Relaxed structures: YAg2Al

In YAg2Al, one Ag atom in 32 was replaced by Zn or Au. All runs used one cell of 64 atoms, in which the atoms and the lattice relaxed.

YAg2Al (Fm-3m), relaxed in r2SCAN+D3(BJ)+SOC:
{"group": "Fm-3m", "cell": {"a": 6.756}, "sites": [["Ag", "8c", 0.25, 0.25, 0.25], ["Al", "4b", 0, 0, 0.5], ["Y", "4a", 0, 0, 0]]}

Zn substituting for Ag in YAg2Al (Fm-3m), 1 in 32, relaxed in r2SCAN:
{"group": "I-43m", "cell": {"a": 13.592}, "sites": [["Ag", "6b", 0, 0, 0.5], ["Ag", "8c", 0.2464, 0.2464, 0.7536], ["Ag", "12d", 0, 0.25, 0.5], ["Ag", "12e", 0, 0, 0.2537], ["Ag", "24g", 0.0007, 0.2487, 0.7513], ["Al", "8c", 0.1243, 0.1243, 0.1243], ["Al", "24g", 0.1246, 0.3752, 0.3752], ["Y", "8c", 0.1215, 0.1215, 0.8785], ["Y", "24g", 0.1251, 0.374, 0.626], ["Zn", "2a", 0, 0, 0]]}

Zn substituting for Ag in YAg2Al (Fm-3m), 1 in 32, relaxed in PBEsol:
{"group": "I-43m", "cell": {"a": 13.469}, "sites": [["Ag", "6b", 0, 0, 0.5], ["Ag", "8c", 0.2463, 0.2463, 0.7537], ["Ag", "12d", 0, 0.25, 0.5], ["Ag", "12e", 0, 0, 0.2533], ["Ag", "24g", 0.0011, 0.2489, 0.7511], ["Al", "8c", 0.125, 0.125, 0.125], ["Al", "24g", 0.1245, 0.3752, 0.3752], ["Y", "8c", 0.1214, 0.1214, 0.8786], ["Y", "24g", 0.1253, 0.3741, 0.6259], ["Zn", "2a", 0, 0, 0]]}

Zn substituting for Ag in YAg2Al (Fm-3m), 1 in 32, relaxed in r2SCAN+D3(BJ)+SOC:
{"group": "I-43m", "cell": {"a": 13.498}, "sites": [["Ag", "6b", 0, 0, 0.5], ["Ag", "8c", 0.2464, 0.2464, 0.7536], ["Ag", "12d", 0, 0.25, 0.5], ["Ag", "12e", 0, 0, 0.2536], ["Ag", "24g", 0.0007, 0.2488, 0.7512], ["Al", "8c", 0.1244, 0.1244, 0.1244], ["Al", "24g", 0.1245, 0.3752, 0.3752], ["Y", "8c", 0.1215, 0.1215, 0.8785], ["Y", "24g", 0.1252, 0.3741, 0.6259], ["Zn", "2a", 0, 0, 0]]}

Zn substituting for Ag in YAg2Al (Fm-3m), 1 in 32, relaxed in HSE06:
{"group": "I-43m", "cell": {"a": 13.648}, "sites": [["Ag", "6b", 0, 0, 0.5], ["Ag", "8c", 0.2471, 0.2471, 0.7529], ["Ag", "12d", 0, 0.25, 0.5], ["Ag", "12e", 0, 0, 0.2529], ["Ag", "24g", 0.0005, 0.249, 0.751], ["Al", "8c", 0.1243, 0.1243, 0.1243], ["Al", "24g", 0.1245, 0.3752, 0.3752], ["Y", "8c", 0.1221, 0.1221, 0.8779], ["Y", "24g", 0.1251, 0.3743, 0.6257], ["Zn", "2a", 0, 0, 0]]}

Au substituting for Ag in YAg2Al (Fm-3m), 1 in 32, relaxed in r2SCAN:
{"group": "I-43m", "cell": {"a": 13.606}, "sites": [["Ag", "6b", 0, 0, 0.5], ["Ag", "8c", 0.2474, 0.2474, 0.7526], ["Ag", "12d", 0, 0.25, 0.5], ["Ag", "12e", 0, 0, 0.2557], ["Ag", "24g", 0.0005, 0.2482, 0.2482], ["Al", "8c", 0.1253, 0.1253, 0.1253], ["Al", "24g", 0.1249, 0.3751, 0.3751], ["Au", "2a", 0, 0, 0], ["Y", "8c", 0.1224, 0.1224, 0.8776], ["Y", "24g", 0.1243, 0.3738, 0.6262]]}

Au substituting for Ag in YAg2Al (Fm-3m), 1 in 32, relaxed in PBEsol:
{"group": "I-43m", "cell": {"a": 13.482}, "sites": [["Ag", "6b", 0, 0, 0.5], ["Ag", "8c", 0.2481, 0.2481, 0.7519], ["Ag", "12d", 0, 0.25, 0.5], ["Ag", "12e", 0, 0, 0.2546], ["Ag", "24g", 0.0005, 0.2486, 0.2486], ["Al", "8c", 0.1252, 0.1252, 0.1252], ["Al", "24g", 0.1249, 0.3751, 0.3751], ["Au", "2a", 0, 0, 0], ["Y", "8c", 0.123, 0.123, 0.877], ["Y", "24g", 0.1244, 0.374, 0.626]]}

Au substituting for Ag in YAg2Al (Fm-3m), 1 in 32, relaxed in r2SCAN+D3(BJ)+SOC:
{"group": "I-43m", "cell": {"a": 13.511}, "sites": [["Ag", "6b", 0, 0, 0.5], ["Ag", "8c", 0.2476, 0.2476, 0.7524], ["Ag", "12d", 0, 0.25, 0.5], ["Ag", "12e", 0, 0, 0.2554], ["Ag", "24g", 0.0006, 0.2483, 0.2483], ["Al", "8c", 0.1251, 0.1251, 0.1251], ["Al", "24g", 0.1249, 0.3751, 0.3751], ["Au", "2a", 0, 0, 0], ["Y", "8c", 0.1226, 0.1226, 0.8774], ["Y", "24g", 0.1243, 0.3739, 0.6261]]}

Au substituting for Ag in YAg2Al (Fm-3m), 1 in 32, relaxed in HSE06:
{"group": "I-43m", "cell": {"a": 13.66}, "sites": [["Ag", "6b", 0, 0, 0.5], ["Ag", "8c", 0.2473, 0.2473, 0.7527], ["Ag", "12d", 0, 0.25, 0.5], ["Ag", "12e", 0, 0, 0.2552], ["Ag", "24g", 0.0003, 0.2483, 0.2483], ["Al", "8c", 0.1251, 0.1251, 0.1251], ["Al", "24g", 0.1247, 0.375, 0.375], ["Au", "2a", 0, 0, 0], ["Y", "8c", 0.1224, 0.1224, 0.8776], ["Y", "24g", 0.1245, 0.3739, 0.6261]]}
